Computed properties of WTaNbAl9 (Fmm2)

This crystal was built from TiTaNbAl9 (Fmm2; itself made from NbAl3 by substitution) by replacing Ti by W.

Method
r2SCAN: meta-GGA DFT, gave the structure
PBEsol: plane-wave DFT, relaxed for itself

Computing times, on virtual CPUs of a shared AMD EPYC server
Method | k-points | One run
r2SCAN | 7×7×7 | 1.7 min on 1 CPU
PBEsol | 7×7×7 | 55 s on 1 CPU
r2SCAN+SOC | 7×7×7 | 2.5 min on 2 CPUs
HSE06 | 7×7×7 | 2 min on 8 CPUs
One run is the wall time to compute the 12-atom cell from scratch, at fixed geometry with those k-points, plus any analysis of its bands, orbitals and charges, which differs between methods.

The resistivity is only the part that phonons cause in a perfect, ordered crystal, by the Boltzmann equation with harmonic phonons and no thermal expansion. In tests, half of 74 compounds measured 1.1 to 2 times r2SCAN's value, or 1.2 to 2.1 times PBEsol's, in part from their defects. A quarter measured more, carbides often several times as much, and a few about a third less than was computed. Spin-orbit coupling is left out, and can matter with Ta or W: in tests with Ta, W, Re, Ir and Pt, leaving it out put the resistivity 4 to 36% low. The mean over directions is the inverse of the mean conductivity, and is near a polycrystal's value.

Structure
The crystal is orthorhombic (Fmm2). Its primitive cell in POSCAR format:
WTaNbAl9
1.0
2.7014 4.2198 0
-2.7014 4.2198 0
2.7014 0 8.1046
Al W Nb Ta
9 1 1 1
Direct
0.5001 0.4999 0.9999
0.083 0.417 0.834
0.583 0.917 0.834
0.1658 0.8342 0.6684
0.7499 0.7501 0.5003
0.2499 0.2501 0.5003
0.8341 0.1659 0.3318
0.4171 0.0829 0.1657
0.9171 0.5829 0.1657
0.9994 0.0006 0.0012
0.3343 0.6657 0.3314
0.6663 0.3337 0.6674

Properties
Property | r2SCAN | PBEsol
Formation energy (eV/atom) | −0.333 | −0.287
Volume per atom (Å³) | 15.40 | 15.34
Resistivity from phonons at 300 K (mean over directions), in μΩ cm | 50.3 | 59.0
Bulk modulus (GPa) | n/a | 142

It has no band gap in r2SCAN. It has none in HSE06 either.

Stability
At 0 K, r2SCAN finds no imaginary vibration in a supercell of 96 atoms.